Crystal record: Os2Co3Ge (P-3m1)

Os2Co3Ge was modelled from Fe2Co3Ge (P-3m1) by replacing Fe by Os.

Structure relaxed by PBEsol in the program VASP. Relaxed separately: the machine-learned potential MACE-MPA-0 and SCAN (VASP).

Computing times, on virtual CPUs of a shared Intel Xeon server
Method | k-points | One run
PBEsol (VASP) | 11×11×8 | not given
SCAN (VASP) | 11×11×8 | not given
MACE-MPA-0 | n/a | under 1 s on 1 CPU
PBEsol+DMFT (w2dynamics) | 14×14×10 | 12 min on 8 CPUs
One run is the wall time to compute the 6-atom cell from scratch, at fixed geometry with those k-points, plus any analysis of its bands, orbitals and charges, which differs between methods. DMFT's k-points and times are for primitive cells, which can have fewer atoms, and one run covers its bands and all the iterations of its loop.

A machine-learned potential finds that this structure, once disturbed, distorts and gains at least 122 meV per atom. The anisotropy is the energy with the spins across an axis, as a mean over such directions, less that with them along it. Here that axis is the crystal's main axis of symmetry. It is the spin-orbit part alone, with no dipolar or shape energy, for a perfectly ordered crystal at 0 K, from the magnetic force theorem on a finer k-mesh than the one listed (in the first method, 18×18×13). In tests on 17 metals, PBEsol gave the measured sign for 16, but came within a factor of two for only 10. The spins were started parallel, and another order may lie lower.

data_Os2Co3Ge
_symmetry_space_group_name_H-M 'P-3m1'
_symmetry_Int_Tables_number 164
_cell_length_a 4.074
_cell_length_b 4.074
_cell_length_c 5.03
_cell_angle_alpha 90
_cell_angle_beta 90
_cell_angle_gamma 120
loop_
_atom_site_label
_atom_site_fract_x
_atom_site_fract_y
_atom_site_fract_z
Os1 0.3333 0.6667 0.1233
Co1 0 0 0
Co2 0.6667 0.3333 0.3839
Ge1 0 0 0.5

Method | Formation energy (eV/atom) | Spin moment per atom (μB) | Volume per atom (Å³) | Magnetocrystalline anisotropy (positive for an easy axis), in meV/atom
PBEsol | 0.165 | 0.19 | 12.05 | −0.060
MACE-MPA-0 | 0.196 | n/a | 12.55 | n/a
SCAN | n/a | 0.65 | n/a | n/a

It has no band gap in PBEsol, and the states at the Fermi level are mainly Co d and Os d. In GPAW, PBEsol gives a spin moment per atom of 0.25 μB. Dynamical mean-field theory (PBEsol+DMFT in w2dynamics; U = 7.3 eV and J = 0.88 eV on Co d) describes the paramagnet at 600 K. Such results depend on U and J. The paramagnet is a Fermi liquid. It has a mass enhancement of 1.4 and no large unscreened d moment.

At 0 K, MACE-MPA-0 finds it unstable against strain. In PBEsol it is unstable against its elements.